Crystal record: GeBi4S7 (Cm)

The starting structure is a calculated one from the Alexandria database (agm006069963).

Method
Structure relaxed by r2SCAN+rVV10 in the program VASP. Also run on that structure: the hybrid HSE06 (VASP) and GLLB-SC (GPAW). Relaxed separately: rev-vdW-DF2 (Quantum ESPRESSO).

Computing times, on virtual CPUs of a shared Intel Xeon server
Method | k-points | One run
r2SCAN+rVV10 (VASP) | 7×7×2 | not given
rev-vdW-DF2 (Quantum ESPRESSO) | 7×7×2 | 8.2 min on 16 CPUs
GLLB-SC (GPAW) | 7×7×2 | not given
r2SCANh (VASP) | 4×4×1 | not given
HSE06 (VASP) | 4×4×1 | not given
One run is the wall time to compute the 12-atom cell from scratch, at fixed geometry with those k-points, plus any analysis of its bands, orbitals and charges, which differs between methods.

Spin-orbit coupling is left out of the properties listed below, though the crystal holds Bi. The formation energy's elemental references include the S8 molecule.

Properties
Property | Method and value
Band gap (eV) | r2SCAN+rVV10 gives 1.00, HSE06 gives 1.34, rev-vdW-DF2 gives 0.75, GLLB-SC gives 1.64
Formation energy (eV/atom) | r2SCAN+rVV10 gives −0.427, rev-vdW-DF2 gives −0.439
Volume per atom (Å³) | r2SCAN+rVV10 gives 24.78, rev-vdW-DF2 gives 24.89
Harmonic-mean electron mass (m_e) | r2SCAN+rVV10 gives 0.224

In r2SCAN+rVV10 the gap is direct; the valence edge is mainly S p; the conduction edge is mainly Bi p and S s.

Structure
data_GeBi4S7
_symmetry_space_group_name_H-M 'Cm'
_symmetry_Int_Tables_number 8
_cell_length_a 13.031
_cell_length_b 3.955
_cell_length_c 11.947
_cell_angle_alpha 90
_cell_angle_beta 105
_cell_angle_gamma 90
loop_
_atom_site_label
_atom_site_fract_x
_atom_site_fract_y
_atom_site_fract_z
S1 0.0201 0 0.7863
S2 0.2789 0 0.6495
S3 0.3458 0 0.958
S4 0.5271 0 0.5431
S5 0.6611 0 0.0415
S6 0.751 0 0.3691
S7 0.9584 0 0.2285
Ge1 0.8819 0 0.5765
Bi1 0.999 0 0.0147
Bi2 0.1351 0 0.4401
Bi3 0.3045 0 0.1664
Bi4 0.6523 0 0.7621

Ge has 6 S at 2.62 to 2.84 Å.